Relaxed structures: NaO2Cl

In NaO2Cl, one Cl atom in 6 was replaced by Se or Br. All runs used one cell of 24 atoms, in which the atoms and the lattice relaxed.

NaO2Cl (C2/c), relaxed in HSE06:
{"group": "C2/c", "cell": {"a": 6.562, "b": 6.569, "c": 6.472, "beta": 116.71}, "sites": [["Cl", "4e", 0, 0.339, 0.75], ["Na", "4e", 0, 0.1358, 0.25], ["O", "8f", 0.1357, 0.2006, 0.6595]]}

NaO2Cl (C2/c), relaxed in r2SCAN+D3(BJ):
{"group": "C2/c", "cell": {"a": 6.487, "b": 6.295, "c": 6.39, "beta": 118.94}, "sites": [["Cl", "4e", 0, 0.3561, 0.75], ["Na", "4e", 0, 0.127, 0.25], ["O", "8f", 0.136, 0.2097, 0.6584]]}

Se substituting for Cl in NaO2Cl (C2/c), 1 in 6, spin-polarized, relaxed in HSE06:
24
Lattice="0 -6.5957 0 -0.3779 3.2978 -5.7714 9.9146 3.2978 -0.0371" pbc="T T T"
O 3.362 1.327 -4.858
O 6.654 4.62 -4.867
O 0.045 -1.987 -4.829
Cl 5.5 -1.066 -4.35
Na 8.776 -0.898 -4.378
Cl 8.799 2.227 -4.368
Na 5.5 2.414 -4.35
Na 2.224 -0.898 -4.322
Cl 2.202 2.227 -4.333
O 4.346 -1.976 -3.834
O 1.041 1.311 -3.834
O 7.638 1.327 -3.843
O 1.954 -1.315 -1.961
O 8.505 -1.318 -2.002
O 5.183 2.006 -1.979
Na 4.076 -2.371 -1.467
Na 7.302 0.927 -1.462
Cl 4.023 1.086 -1.485
Se 0.732 -2.338 -1.446
Cl 7.355 -2.212 -1.444
Na 0.732 0.833 -1.446
O 9.424 1.983 -0.968
O 2.873 -4.616 -0.927
O 6.195 -1.292 -0.95

Se substituting for Cl in NaO2Cl (C2/c), 1 in 6, spin-polarized, relaxed in PBEsol:
24
Lattice="0 -6.477 0 -0.3391 3.2385 -5.6931 9.8584 3.2385 -0.0994" pbc="T T T"
O 6.663 4.564 -4.854
O 0.094 -1.945 -4.756
O 3.395 1.324 -4.815
Na 8.759 -0.866 -4.385
Cl 8.779 2.228 -4.361
Cl 5.496 -0.993 -4.328
Na 2.233 -0.866 -4.271
Cl 2.213 2.228 -4.295
Na 5.496 2.402 -4.328
O 4.33 -1.913 -3.802
O 1.041 1.294 -3.8
O 7.597 1.324 -3.841
O 8.499 -1.304 -2.033
O 5.174 1.946 -1.992
O 1.979 -1.304 -1.93
Na 4.066 -2.354 -1.465
Cl 7.346 -2.215 -1.451
Na 7.266 0.885 -1.497
Cl 3.986 1.024 -1.512
Se 0.737 -2.35 -1.432
Na 0.737 0.79 -1.432
O 6.158 -1.292 -0.971
O 9.353 1.935 -1.032
O 2.833 -4.543 -0.93

Se substituting for Cl in NaO2Cl (C2/c), 1 in 6, spin-polarized, relaxed in r2SCAN:
24
Lattice="0 -6.4221 0 -0.306 3.2111 -5.6542 9.8486 3.2111 -0.1555" pbc="T T T"
O 6.674 4.534 -4.861
O 3.406 1.325 -4.802
O 0.113 -1.899 -4.738
Na 8.772 -0.841 -4.406
Cl 8.793 2.238 -4.387
Cl 5.516 -0.967 -4.331
Na 2.259 -0.841 -4.257
Cl 2.238 2.238 -4.276
Na 5.516 2.387 -4.331
O 7.625 1.325 -3.86
O 4.357 -1.889 -3.802
O 1.07 1.312 -3.769
O 8.475 -1.321 -2.071
O 5.185 1.913 -2.008
O 1.973 -1.301 -1.941
Na 4.062 -2.354 -1.481
Cl 7.32 -2.229 -1.503
Na 7.275 0.857 -1.528
Cl 4.018 0.982 -1.505
Se 0.744 -2.338 -1.427
Na 0.744 0.788 -1.427
O 9.364 1.91 -1.067
O 6.152 -1.298 -1.001
O 2.862 -4.532 -0.938

Se substituting for Cl in NaO2Cl (C2/c), 1 in 6, spin-polarized, relaxed in r2SCAN+D3(BJ):
24
Lattice="0 -6.3337 0 -0.2794 3.1669 -5.5847 9.8038 3.1669 -0.1979" pbc="T T T"
O 3.415 1.323 -4.758
O 6.666 4.489 -4.832
O 0.133 -1.856 -4.677
Na 8.752 -0.816 -4.395
Cl 8.77 2.239 -4.369
Cl 5.509 -0.921 -4.304
Na 5.509 2.368 -4.304
Na 2.267 -0.816 -4.213
Cl 2.248 2.239 -4.239
O 7.604 1.323 -3.85
O 4.353 -1.845 -3.776
O 1.082 1.311 -3.733
O 8.447 -1.321 -2.083
O 5.169 1.869 -2.004
O 1.974 -1.295 -1.923
Na 4.049 -2.339 -1.48
Cl 7.293 -2.231 -1.519
Na 7.249 0.828 -1.543
Cl 4.005 0.936 -1.504
Se 0.747 -2.334 -1.413
Na 0.747 0.766 -1.413
O 9.324 1.872 -1.101
O 6.129 -1.298 -1.019
O 2.851 -4.488 -0.94

Br substituting for Cl in NaO2Cl (C2/c), 1 in 6, relaxed in HSE06:
24
Lattice="0 -6.5975 0 -0.3715 3.2987 -5.7873 9.8774 3.2987 -0.0449" pbc="T T T"
O 0.046 -1.988 -4.869
O 3.35 1.324 -4.881
O 6.636 4.632 -4.886
Cl 5.483 -1.055 -4.367
Na 2.202 -0.902 -4.353
Na 8.765 -0.902 -4.381
Cl 2.186 2.223 -4.364
Cl 8.781 2.223 -4.37
Na 5.483 2.423 -4.367
O 7.616 1.324 -3.853
O 4.33 -1.965 -3.847
O 1.043 1.311 -3.82
O 1.968 -1.315 -1.999
O 8.497 -1.309 -1.996
O 5.153 2.01 -1.997
Br 0.73 -2.368 -1.451
Na 4.066 -2.366 -1.47
Na 0.73 0.793 -1.451
Na 7.272 0.933 -1.476
Cl 3.99 1.093 -1.505
Cl 7.348 -2.205 -1.441
O 2.841 -4.608 -0.95
O 6.185 -1.289 -0.949
O 9.37 1.983 -0.947

Br substituting for Cl in NaO2Cl (C2/c), 1 in 6, relaxed in PBEsol:
24
Lattice="0 -6.4668 0 -0.3268 3.2334 -5.7263 9.808 3.2334 -0.1167" pbc="T T T"
O 3.385 1.315 -4.862
O 6.64 4.571 -4.893
O 0.092 -1.934 -4.826
Cl 5.476 -0.974 -4.363
Na 8.744 -0.866 -4.401
Cl 8.741 2.222 -4.4
Na 5.476 2.406 -4.363
Na 2.208 -0.866 -4.325
Cl 2.211 2.222 -4.326
O 7.568 1.315 -3.863
O 4.312 -1.896 -3.832
O 1.052 1.299 -3.783
O 1.986 -1.314 -1.999
O 8.487 -1.289 -2.042
O 5.13 1.945 -2.026
Na 4.055 -2.34 -1.48
Na 7.224 0.893 -1.519
Cl 3.937 1.03 -1.55
Br 0.736 -2.385 -1.441
Cl 7.343 -2.203 -1.45
Na 0.736 0.738 -1.441
O 2.792 -4.522 -0.957
O 6.149 -1.288 -0.974
O 9.294 1.919 -1.001

Br substituting for Cl in NaO2Cl (C2/c), 1 in 6, relaxed in r2SCAN:
24
Lattice="0 -6.4173 0 -0.291 3.2087 -5.6727 9.8028 3.2087 -0.1766" pbc="T T T"
O 6.658 4.54 -4.889
O 0.118 -1.889 -4.787
O 3.396 1.322 -4.837
Cl 5.5 -0.955 -4.358
Na 8.759 -0.837 -4.415
Cl 8.771 2.238 -4.405
Na 5.5 2.391 -4.358
Na 2.241 -0.837 -4.3
Cl 2.229 2.238 -4.31
O 7.604 1.322 -3.878
O 4.342 -1.877 -3.826
O 1.079 1.32 -3.752
O 8.463 -1.31 -2.079
O 1.988 -1.303 -1.992
O 5.149 1.909 -2.035
Na 4.052 -2.349 -1.493
Cl 7.313 -2.224 -1.51
Na 7.239 0.86 -1.549
Cl 3.978 0.985 -1.532
Br 0.744 -2.37 -1.433
Na 0.744 0.74 -1.433
O 9.304 1.906 -1.05
O 2.828 -4.518 -0.964
O 6.142 -1.3 -1.007

Br substituting for Cl in NaO2Cl (C2/c), 1 in 6, relaxed in r2SCAN+D3(BJ):
24
Lattice="0 -6.3297 0 -0.2602 3.1648 -5.6049 9.755 3.1648 -0.2256" pbc="T T T"
O 6.65 4.496 -4.867
O 3.405 1.322 -4.798
O 0.142 -1.844 -4.731
Na 8.739 -0.809 -4.409
Cl 8.75 2.24 -4.396
Cl 5.495 -0.91 -4.335
Na 2.252 -0.809 -4.261
Cl 2.24 2.24 -4.275
Na 5.495 2.373 -4.335
O 7.586 1.322 -3.873
O 4.341 -1.834 -3.803
O 1.093 1.321 -3.714
O 8.43 -1.312 -2.099
O 1.988 -1.297 -1.979
O 5.134 1.863 -2.037
Na 7.212 0.829 -1.57
Na 4.039 -2.336 -1.496
Cl 7.283 -2.228 -1.532
Cl 3.968 0.937 -1.534
Br 0.748 -2.367 -1.42
Na 0.748 0.716 -1.42
O 9.263 1.867 -1.087
O 2.82 -4.477 -0.966
O 6.116 -1.302 -1.028
